Magnetic moments of Rb3Co2O4 (Cmcm)

The starting structure is that of K3Pt2O4 (Cmcm), with Pt replaced by Co, and K replaced by Rb.

Method
VASP relaxed the atoms and the lattice in PBE+U, with PBE PAW potentials (O, Co, Rb_sv), a 520 eV cutoff, Gaussian smearing of 0.05 eV, U = 3.32 eV on Co d and 4×4×2 k-points along the computed cell's own vectors. r2SCAN was run once at that geometry, with no U, from the same starting spins. The spins are collinear and spin–orbit coupling is left out, so no moment has an orbital part. An atom's moment is the part within a sphere round it, so the atoms' moments needn't add up to the cell's. In a test, such moments on V to Ni lay typically 0.2 to 0.4 μB from measured ordered moments. In a test, a search of spin orders like the one below ended with antiparallel spins for three in four known antiferromagnets, and with parallel ones for seven in eight ferromagnets.

Computing times, on virtual CPUs of a shared Intel Xeon server
Method | k-points | Work | Runs | Total CPU time
PBE+U (VASP) | 4×4×2 | 1 cell of 18 atoms, relaxed | 25 | 17 h
r2SCAN (VASP) | 4×4×2 | 1 cell of 18 atoms, fixed geometry | 1 | 44 min
A total includes any relaxation, mostly from another method's geometry, and further runs for band edges, spin states, other properties or references, whose cells and meshes can differ.

The PBE+U formation energy is against the pure elements, each relaxed by the same method but with no U on Co. It includes the fitted corrections of Wang et al. (2021) that the Materials Project uses: −0.687 eV for each O and −1.638 eV for each Co. In a test on known compounds, such values lay typically 0.05 eV per atom from measured enthalpies, and over 0.18 in one case of ten. It doesn't show whether the crystal is stable against other compounds.

Results
Net spin moment of the 18-atom cell: PBE+U gives 6.00 μB, r2SCAN gives 6.00 μB
Formation energy: PBE+U gives −1.445 eV/atom
Volume: PBE+U gives 18.59 Å³ per atom

In PBE+U the state given has parallel spins, and a gap at the computed k-points. Its spins started with sizes of 0.6 μB on Co. The crystal was first relaxed from a start with parallel spins, and two other patterns of signs were then tried at that geometry. The first state is the one given. The nearest other had antiparallel spins that don't cancel, with a net moment of 2.00 μB for this cell, and lay 21 meV per atom of Co above it. An order that wasn't tried may lie lower. The same was done from high starting moments on Co, which ended 9 meV per atom higher, with up to 2.6 μB on Co. The relaxation kept the symmetry of the atoms and their starting spins. Any distortions of under 0.02 Å were then averaged out.

Structure
The crystal is orthorhombic, Cmcm (No. 63), with a = 6.331 Å, b = 9.780 Å, c = 10.808 Å. These and the sites are of the conventional cell, and the computed one has 18 atoms.

Element | Site | Position | Spin moment in PBE+U (μB) | Spin moment in r2SCAN (μB)
O | 16h | 0.3053, 0.4394, 0.1219 | 0.04 | 0.06
Co | 4c | 0, 0.0554, 3/4 | 1.72 | 1.51
Co | 4a | 0, 0, 0 | 1.13 | 1.24
Rb | 4c | 0, 0.2951, 1/4 | 0.00 | 0.00
Rb | 8f | 0, 0.6513, 0.0737 | 0.00 | 0.00